Relaxed structures: BaZrO3

In BaZrO3, one Zr atom in 8 was replaced by Al or Bi. All runs used one cell of 40 atoms, in which the atoms and the lattice relaxed.

Al substituting for Zr in BaZrO3 (Pm-3m), 1 in 8, relaxed in PBEsol (VASP):
{"group": "Pm-3m", "cell": {"a": 8.322}, "sites": [["Al", "1a", 0, 0, 0], ["Ba", "8g", 0.2449, 0.2449, 0.2449], ["O", "6e", 0, 0, 0.2417], ["O", "6f", 0.2493, 0.5, 0.5], ["O", "12h", 0, 0.2494, 0.5], ["Zr", "1b", 0.5, 0.5, 0.5], ["Zr", "3c", 0, 0.5, 0.5], ["Zr", "3d", 0, 0, 0.5]]}

Bi substituting for Zr in BaZrO3 (Pm-3m), 1 in 8, spin-polarized, relaxed in PBEsol (VASP):
40
Lattice="8.4268 0.0057 -0.0114 0.0057 8.4081 0.0062 -0.0114 0.0062 8.4216" pbc="T T T"
Zr 4.208 0.006 0
Bi 8.421 0.008 -0.005
Zr 4.211 4.21 0.003
Zr 8.424 4.213 -0.002
O 2.11 4.375 0.045
O 6.24 0.21 0.097
O 4.037 2.115 0.084
O 8.236 6.239 0.219
Ba 2.121 2.136 2.126
Ba 6.295 2.13 2.136
O 8.392 4.024 2.11
O 4.242 4.294 2.113
Ba 2.112 6.303 2.119
Ba 6.276 6.301 2.138
O 4.123 8.327 2.118
O 0.095 0.229 2.186
O 0.069 6.305 4.032
O 4.275 2.115 4.128
O 6.308 8.345 4.123
Zr 4.202 0.009 4.211
Zr 8.415 0.012 4.205
O 2.102 4.136 4.186
Zr 4.205 4.213 4.214
Zr 8.418 4.216 4.208
O 6.308 4.289 4.243
O 2.102 0.08 4.305
O 4.135 6.31 4.3
O 8.34 2.12 4.396
O 8.315 8.197 6.242
O 4.287 0.099 6.31
Ba 2.134 2.125 6.29
Ba 6.298 2.123 6.309
O 4.167 4.131 6.316
O 0.018 4.402 6.319
Ba 2.115 6.296 6.293
Ba 6.289 6.29 6.302
O 0.174 2.187 8.209
O 4.372 6.311 8.345
O 2.17 8.215 8.331
O 6.3 4.05 8.384
